Monoclinic Nb4Pt from first principles

The starting structure is a calculated one from the Alexandria database (agm005545086).

Method
Structure relaxed by r2SCAN in the program VASP. Relaxed separately: PBEsol (Quantum ESPRESSO) and the machine-learned potential SevenNet-0.

Computing times, on virtual CPUs of a shared Intel Xeon server
Method | k-points | One run
r2SCAN (VASP) | 9×9×15 | not given
PBEsol (Quantum ESPRESSO) | 9×9×15 | 3 min on 8 CPUs
SevenNet-0 | n/a | under 1 s on 1 CPU
One run is the wall time to compute the 5-atom cell from scratch, at fixed geometry with those k-points, plus any analysis of its bands, orbitals and charges, which differs between methods.

The density of states is a broadened average over interpolated bands, and can be 20% or more from the value at the Fermi level itself.

Structure
The crystal is monoclinic (C2/m). Its primitive cell in POSCAR format:
Nb4Pt
1.0
6.709 -2.3259 0.0065
6.709 2.3259 0.0065
-0.3343 0 2.7555
Nb Pt
4 1
Direct
0.2033 0.2033 0.8125
0.7967 0.7967 0.1875
0.4024 0.4024 0.5735
0.5976 0.5976 0.4265
0 0 0

Stability
At 0 K, SevenNet-0 finds no imaginary vibration in a supercell of 80 atoms.

Properties
Property | r2SCAN | PBEsol | SevenNet-0
Formation energy (eV/atom) | −0.267 | −0.245 | −0.227
Volume per atom (Å³) | 17.20 | 16.77 | 17.57
Bulk modulus (GPa) | n/a | n/a | 173
Density of states at E_F (states/eV per atom) | 0.78 | 0.80 | n/a

It has no band gap in r2SCAN, and the states at the Fermi level are mainly Nb d.